Relaxed structures: NbW

In NbW, every W atom was replaced by Ti, V or Ta. Each began in the structure of NbW, and the atoms and the lattice relaxed within its symmetry.

NbW (Pm-3m), relaxed in PBE (ABINIT):
{"group": "Pm-3m", "cell": {"a": 3.241}, "sites": [["Nb", "1b", 0.5, 0.5, 0.5], ["W", "1a", 0, 0, 0]]}

NbW (Pm-3m), relaxed in LDA (VASP):
{"group": "Pm-3m", "cell": {"a": 3.195}, "sites": [["Nb", "1b", 0.5, 0.5, 0.5], ["W", "1a", 0, 0, 0]]}

NbW (Pm-3m), relaxed in rSCAN (VASP):
{"group": "Pm-3m", "cell": {"a": 3.229}, "sites": [["Nb", "1b", 0.5, 0.5, 0.5], ["W", "1a", 0, 0, 0]]}

NbTi (Pm-3m), relaxed in PBE (ABINIT):
{"group": "Pm-3m", "cell": {"a": 3.268}, "sites": [["Nb", "1b", 0.5, 0.5, 0.5], ["Ti", "1a", 0, 0, 0]]}

NbTi (Pm-3m), relaxed in LDA (VASP):
{"group": "Pm-3m", "cell": {"a": 3.201}, "sites": [["Nb", "1b", 0.5, 0.5, 0.5], ["Ti", "1a", 0, 0, 0]]}

NbTi (Pm-3m), relaxed in rSCAN (VASP):
{"group": "Pm-3m", "cell": {"a": 3.261}, "sites": [["Nb", "1b", 0.5, 0.5, 0.5], ["Ti", "1a", 0, 0, 0]]}

NbV (Pm-3m), spin-polarized, unstable to distortion according to a learned potential, relaxed in PBE (ABINIT):
{"group": "Pm-3m", "cell": {"a": 3.167}, "sites": [["Nb", "1b", 0.5, 0.5, 0.5], ["V", "1a", 0, 0, 0]]}

NbV (Pm-3m), spin-polarized, unstable to distortion according to a learned potential, relaxed in LDA (VASP):
{"group": "Pm-3m", "cell": {"a": 3.111}, "sites": [["Nb", "1b", 0.5, 0.5, 0.5], ["V", "1a", 0, 0, 0]]}

NbV (Pm-3m), spin-polarized, unstable to distortion according to a learned potential, relaxed in rSCAN (VASP) (doubtful):
{"group": "Pm-3m", "cell": {"a": 3.17}, "sites": [["Nb", "1b", 0.5, 0.5, 0.5], ["V", "1a", 0, 0, 0]]}

NbTa (Pm-3m), relaxed in PBE (ABINIT):
{"group": "Pm-3m", "cell": {"a": 3.316}, "sites": [["Nb", "1b", 0.5, 0.5, 0.5], ["Ta", "1a", 0, 0, 0]]}

NbTa (Pm-3m), relaxed in LDA (VASP):
{"group": "Pm-3m", "cell": {"a": 3.263}, "sites": [["Nb", "1b", 0.5, 0.5, 0.5], ["Ta", "1a", 0, 0, 0]]}

NbTa (Pm-3m), relaxed in rSCAN (VASP):
{"group": "Pm-3m", "cell": {"a": 3.31}, "sites": [["Nb", "1b", 0.5, 0.5, 0.5], ["Ta", "1a", 0, 0, 0]]}

NbV (Pm-3m), held on the lattice of NbW, spin-polarized, relaxed in PBE (ABINIT):
{"group": "Pm-3m", "cell": {"a": 3.241}, "sites": [["Nb", "1b", 0.5, 0.5, 0.5], ["V", "1a", 0, 0, 0]]}

NbV (Pm-3m), held on the lattice of NbW, spin-polarized, relaxed in LDA (VASP) (doubtful):
{"group": "Pm-3m", "cell": {"a": 3.195}, "sites": [["Nb", "1b", 0.5, 0.5, 0.5], ["V", "1a", 0, 0, 0]]}

NbV (Pm-3m), held on the lattice of NbW, spin-polarized, relaxed in rSCAN (VASP) (doubtful):
{"group": "Pm-3m", "cell": {"a": 3.229}, "sites": [["Nb", "1b", 0.5, 0.5, 0.5], ["V", "1a", 0, 0, 0]]}
